Crystal record: BaGeO3 (P63mc)

This crystal was modelled from BaMnO3 (P63/mmc) by replacing Mn by Ti, then replacing Ti by Re, then replacing Re by Ge, then relaxing it anew from a structure of space group P63mc.

Method
Quantum ESPRESSO relaxed the cell in PBEsol, with PseudoDojo 0.4.1 norm-conserving PBEsol pseudopotentials, cutoffs of 80 Ry for the orbitals and 320 Ry for the density, and Gaussian smearing of 0.02 eV. That geometry also served for the hybrid HSE06@PBE (GPAW) and LDA (GPAW). A copy was also relaxed with the machine-learned potential MACE-MPA-0.

Computing times, on virtual CPUs of a shared server
Method | k-points | One run
PBEsol (Quantum ESPRESSO) | 6×6×6 | not given
LDA (GPAW) | 6×6×6 | 2.9 min on 2 CPUs
HSE06@PBE (GPAW) | 3×3×3 | 2.7 min on 2 CPUs
MACE-MPA-0 | n/a | under 1 s on 1 CPU
One run is the wall time to compute the 10-atom cell from scratch, at fixed geometry with those k-points, plus any analysis of its bands, orbitals and charges, which differs between methods.

Structure
{"space_group": "P63mc (No. 186)", "abc_angstrom": [5.732, 5.732, 4.955], "angles": [90, 90, 120], "sites": [["O", "6c", 0.2955, 0.1478, 0.2035], ["Ge", "2a", 0, 0, 0.4553], ["Ba", "2b", 0.3333, 0.6667, 0.2802]]}

Properties
Property | Method and value
Band gap (eV) | PBEsol gives 3.60, HSE06@PBE gives 5.45, LDA gives 3.53
Formation energy (eV/atom) | PBEsol gives −2.262, MACE-MPA-0 gives −2.309
Volume per atom (Å³) | PBEsol gives 14.10, MACE-MPA-0 gives 14.95
Bulk modulus (GPa) | MACE-MPA-0 gives 50
Harmonic-mean electron mass (m_e) | LDA gives 0.354
Harmonic-mean hole mass (m_e) | LDA gives 2.12

In PBEsol the gap is direct; the valence edge is mainly O p; the conduction edge is mainly O s and Ge s.

Stability
At 0 K, MACE-MPA-0 finds no imaginary vibration in a supercell of 80 atoms. In PBEsol another structure, of space group R-3m, lies 22 meV/atom lower.